Relaxed structures: Pt2PdTe6

The outermost plane of Te on both faces of a (11-20) film of Pt2PdTe6 was replaced by S or Se. The film has 27 atoms in its cell. They relaxed, at the in-plane lattice that an earlier step gave it.

A (11-20) film of Pt2PdTe6, about 10 Å thick ({10-10} on the underlying hexagonal axes), relaxed in PBEsol:
27
Lattice="5.1337 0 0 0 12.1249 0 0 0 22.3474" pbc="T T F"
Te 1.411 0 6.634
Te 1.411 4.019 6.661
Te 1.411 8.106 6.661
Pt 0.057 2.003 7.702
Pd 0.063 6.062 7.696
Pt 0.057 10.121 7.702
Te 3.693 0 8.51
Te 3.725 4.03 8.54
Te 3.725 8.095 8.54
Te 1.394 2.032 10.192
Te 1.41 6.062 10.186
Te 1.394 10.093 10.192
Pd 0 0 11.174
Pt 0 4.059 11.174
Pt 0 8.066 11.174
Te 3.74 2.032 12.155
Te 3.723 6.062 12.162
Te 3.74 10.093 12.155
Te 1.44 0 13.837
Te 1.409 4.03 13.808
Te 1.409 8.095 13.808
Pt 5.077 2.003 14.645
Pt 5.077 10.121 14.645
Pd 5.071 6.062 14.651
Te 3.723 0 15.713
Te 3.722 4.019 15.686
Te 3.722 8.106 15.686

A (11-20) film of Pt2PdTe6, about 10 Å thick ({10-10} on the underlying hexagonal axes), with S for the outermost Te, relaxed in PBEsol:
27
Lattice="5.1337 0 0 0 12.1249 0 0 0 22.0783" pbc="T T F"
S 1.343 0 6.917
S 1.352 3.964 6.987
S 1.352 8.161 6.987
Pt 0.12 1.98 7.628
Pd 0.141 6.062 7.609
Pt 0.12 10.145 7.628
Te 3.674 0 8.344
Te 3.721 4.013 8.343
Te 3.721 8.112 8.343
Te 1.408 6.062 10.046
Te 1.396 2.037 10.072
Te 1.396 10.088 10.072
Pd 0 0 11.039
Pt 0 4.065 11.039
Pt 0 8.06 11.039
Te 3.738 2.037 12.006
Te 3.726 6.062 12.033
Te 3.738 10.088 12.006
Te 1.46 0 13.735
Te 1.413 4.013 13.736
Te 1.413 8.112 13.736
Pt 5.014 1.98 14.451
Pd 4.993 6.062 14.469
Pt 5.014 10.145 14.451
S 3.782 3.964 15.091
S 3.782 8.161 15.091
S 3.791 0 15.162

A (11-20) film of Pt2PdTe6, about 10 Å thick ({10-10} on the underlying hexagonal axes), with Se for the outermost Te, relaxed in PBEsol:
27
Lattice="5.1337 0 0 0 12.1249 0 0 0 22.0783" pbc="T T F"
Se 1.371 0 6.725
Se 1.367 3.991 6.774
Se 1.367 8.134 6.774
Pt 0.072 1.991 7.611
Pd 0.084 6.062 7.601
Pt 0.072 10.133 7.611
Te 3.668 0 8.354
Te 3.711 4.02 8.374
Te 3.711 8.105 8.374
Te 1.406 6.062 10.05
Te 1.39 2.033 10.062
Te 1.39 10.092 10.062
Pd 0 0 11.039
Pt 0 4.059 11.039
Pt 0 8.065 11.039
Te 3.743 2.033 12.016
Te 3.728 6.062 12.028
Te 3.743 10.092 12.016
Te 1.465 0 13.725
Te 1.422 4.02 13.704
Te 1.422 8.105 13.704
Pt 5.062 1.991 14.467
Pd 5.05 6.062 14.477
Pt 5.062 10.133 14.467
Se 3.767 3.991 15.304
Se 3.767 8.134 15.304
Se 3.763 0 15.354
